Relaxed structures: La4O

In La4O, one O atom in 7 was replaced by N, S or Cl. All runs used one cell of 35 atoms, in which the atoms and the lattice relaxed.

La4O (R-3m), relaxed in PBEsol:
{"group": "R-3m", "cell": {"a": 7.202, "c": 8.844}, "sites": [["La", "3a", 0, 0, 0], ["La", "9e", 0, 0.5, 0], ["O", "3b", 0, 0, 0.5]]}

N substituting for O in La4O (R-3m), 1 in 7, relaxed in PBEsol:
{"group": "R-3", "cell": {"a": 19.08, "c": 8.855}, "sites": [["La", "3b", 0, 0, 0.5], ["La", "9d", 0, 0.5, 0.5], ["La", "18f", 0.0237, 0.9058, 0.835], ["La", "18f", 0.0241, 0.4049, 0.8342], ["La", "18f", 0.0479, 0.8084, 0.1677], ["La", "18f", 0.0712, 0.2144, 0.5], ["N", "3a", 0, 0, 0], ["O", "18f", 0.0483, 0.8092, 0.665]]}

N substituting for O in La4O (R-3m), 1 in 7, relaxed in r2SCAN:
{"group": "R-3", "cell": {"a": 19.452, "c": 9.035}, "sites": [["La", "3b", 0, 0, 0.5], ["La", "9d", 0, 0.5, 0.5], ["La", "18f", 0.0237, 0.906, 0.8351], ["La", "18f", 0.0239, 0.4048, 0.834], ["La", "18f", 0.0482, 0.8081, 0.1683], ["La", "18f", 0.0711, 0.2144, 0.4999], ["N", "3a", 0, 0, 0], ["O", "18f", 0.0484, 0.8093, 0.6655]]}

S substituting for O in La4O (R-3m), 1 in 7, relaxed in PBEsol:
{"group": "R-3", "cell": {"a": 19.3, "c": 8.958}, "sites": [["La", "3b", 0, 0, 0.5], ["La", "9d", 0, 0.5, 0.5], ["La", "18f", 0.0227, 0.4034, 0.8355], ["La", "18f", 0.0253, 0.8966, 0.8184], ["La", "18f", 0.0473, 0.811, 0.1646], ["La", "18f", 0.0724, 0.2166, 0.5005], ["O", "18f", 0.0488, 0.8063, 0.6597], ["S", "3a", 0, 0, 0]]}

S substituting for O in La4O (R-3m), 1 in 7, relaxed in r2SCAN:
{"group": "R-3", "cell": {"a": 19.7, "c": 9.141}, "sites": [["La", "3b", 0, 0, 0.5], ["La", "9d", 0, 0.5, 0.5], ["La", "18f", 0.0221, 0.4037, 0.8344], ["La", "18f", 0.0255, 0.8951, 0.8172], ["La", "18f", 0.0469, 0.8124, 0.1639], ["La", "18f", 0.0721, 0.2159, 0.5011], ["O", "18f", 0.0487, 0.8058, 0.6595], ["S", "3a", 0, 0, 0]]}

Cl substituting for O in La4O (R-3m), 1 in 7, relaxed in PBEsol:
{"group": "R-3", "cell": {"a": 19.292, "c": 8.95}, "sites": [["Cl", "3a", 0, 0, 0], ["La", "3b", 0, 0, 0.5], ["La", "9d", 0, 0.5, 0.5], ["La", "18f", 0.0225, 0.4033, 0.835], ["La", "18f", 0.0253, 0.8957, 0.8174], ["La", "18f", 0.0471, 0.8117, 0.164], ["La", "18f", 0.0727, 0.2165, 0.5004], ["O", "18f", 0.0483, 0.8063, 0.6607]]}

Cl substituting for O in La4O (R-3m), 1 in 7, relaxed in r2SCAN:
{"group": "R-3", "cell": {"a": 19.71, "c": 9.138}, "sites": [["Cl", "3a", 0, 0, 0], ["La", "3b", 0, 0, 0.5], ["La", "9d", 0, 0.5, 0.5], ["La", "18f", 0.0219, 0.4036, 0.8341], ["La", "18f", 0.0255, 0.8939, 0.8156], ["La", "18f", 0.0467, 0.8132, 0.1631], ["La", "18f", 0.0726, 0.2159, 0.5011], ["O", "18f", 0.0481, 0.8055, 0.66]]}
